Crystal record: AuAlSe2 (R-3m)

The starting structure is a calculated one from the Alexandria database (agm002367411).

How was it computed?
The geometry is from HSE06 (VASP, 450 eV cutoff) under symmetry constraints. Single-point runs followed with rSCAN (VASP). Values from r2SCAN (VASP) and the machine-learned potential PET-OMat-S follow a separate relaxation.

Computing times, on virtual CPUs of a shared Intel Xeon server
Method | k-points | One run
HSE06 (VASP) | 4×4×4 | 5.9 min on 2 CPUs
r2SCAN (VASP) | 12×12×12 | 3.2 min on 1 CPU
rSCAN (VASP) | 12×12×12 | 4.3 min on 1 CPU
TASK (VASP) | 12×12×12 | 2.7 min on 1 CPU
M06-SX (VASP) | 4×4×4 | 2.8 min on 2 CPUs
PET-OMat-S | n/a | under 1 s on 1 CPU
One run is the wall time to compute the 4-atom cell from scratch, at fixed geometry with those k-points, plus any analysis of its bands, orbitals and charges, which differs between methods. Semilocal runs correct the energies, forces and stresses of HSE06 (VASP) and M06-SX (VASP) for a coarse k-mesh, and a single run's time leaves them out.

The HSE06 k-mesh is coarse, which can put its gap about 0.05 eV off.

What does the calculation predict?
Property | Method and value
Band gap (eV) | HSE06 gives 1.97, r2SCAN gives 1.48, rSCAN gives 1.48
Formation energy (eV/atom) | HSE06 gives −0.654, r2SCAN gives −0.629, PET-OMat-S gives −0.530
Volume per atom (Å³) | HSE06 gives 22.95, r2SCAN gives 22.87, PET-OMat-S gives 23.67
Harmonic-mean electron mass (m_e) | r2SCAN gives 0.175
Harmonic-mean hole mass (m_e) | r2SCAN gives 0.51

In HSE06 the gap is indirect. The hybrid M06-SX in the program VASP disagrees on the harmonic-mean electron mass, giving 0.293 m_e. Local-orbital LDA in the program SIESTA disagrees on the band gap, giving 0.93 eV.

What is known of its stability?
At 0 K, PET-OMat-S finds almost no stiffness against one strain.

Where are the atoms?
{"space_group": "R-3m (No. 166, hexagonal axes)", "abc_angstrom": [3.759, 3.759, 22.505], "angles": [90, 90, 120], "sites": [["Al", "3b", 0, 0, 0.5], ["Se", "6c", 0, 0, 0.1074], ["Au", "3a", 0, 0, 0]]}

Al has 6 Se at 2.55 Å.